Crystal record: KBiSTe (Cm)

KBiSTe was built from KBiSTe (R3m) by rearranging the K and Bi atoms into a pattern of space group Cm.

How was it computed?
Structure relaxed by HSE06 in the program VASP. Relaxed separately: r2SCAN (VASP).

Computing times, on virtual CPUs of a shared Intel Xeon server
Method | k-points | One run
HSE06 (VASP) | 2×2×2 | 5.8 min on 16 CPUs
r2SCAN (VASP) | 4×4×4 | 5.6 min on 12 CPUs
DD-r2SCANH (VASP) | 2×2×2 | 5.2 min on 16 CPUs
One run is the wall time to compute the 16-atom cell from scratch, at fixed geometry with those k-points, plus any analysis of its bands, orbitals and charges, which differs between methods. One run of DD-r2SCANH (VASP) leaves out the run for its permittivity. Semilocal runs correct the energies, forces and stresses of HSE06 (VASP) for a coarse k-mesh, and a single run's time leaves them out.

Spin-orbit coupling is left out of the properties listed below, though the crystal holds Bi and Te. The formation energy's elemental references include the S8 molecule. The HSE06 k-mesh is coarse, which can put its gap about 0.05 eV off.

Where are the atoms?
The crystal is monoclinic (Cm). Its primitive cell in extended XYZ format, in Å:
16
Lattice="4.3936 -7.61 0 9.2301 0.2557 -0.114 0.0443 5.0989 7.4969" pbc="T T T"
S 2.567 3.741 6.161
S 6.703 3.87 6.11
S 4.524 0.352 6.161
S 8.669 -0.068 5.69
K 13.645 -2.268 7.353
K 9.201 2.756 4.207
K 4.607 2.66 4.144
K 11.381 -1.02 4.207
Bi 4.578 0.089 0.042
Bi 2.749 1.587 7.486
Bi 6.76 -3.69 0.042
Bi 7.165 -0.937 3.68
Te 4.619 -2.407 1.915
Te 8.972 -2.404 1.974
Te 6.796 -6.223 1.854
Te 6.798 1.362 1.974

What does the calculation predict?
Method | Band gap (eV) | Formation energy (eV/atom) | Volume per atom (Å³)
HSE06 | 1.26 | −0.657 | 33.60
r2SCAN | 0.80 | −0.737 | 33.38

In HSE06 the gap is nearly direct in this ordered cell. Local-orbital LDA in the program SIESTA disagrees on the band gap, giving 0.20 eV. The machine-learned potential PET-OMAD-S+D3(BJ) disagrees on the volume per atom, giving 29.76 Å³. mBJ in the program VASP has no result, as it failed a test of convergence.

What is known of its stability?
At 0 K, the machine-learned potential PET-OMAD-S+D3(BJ) finds no imaginary vibration at the zone centre. In HSE06 another ordering, of space group R3m, lies 74 meV/atom lower.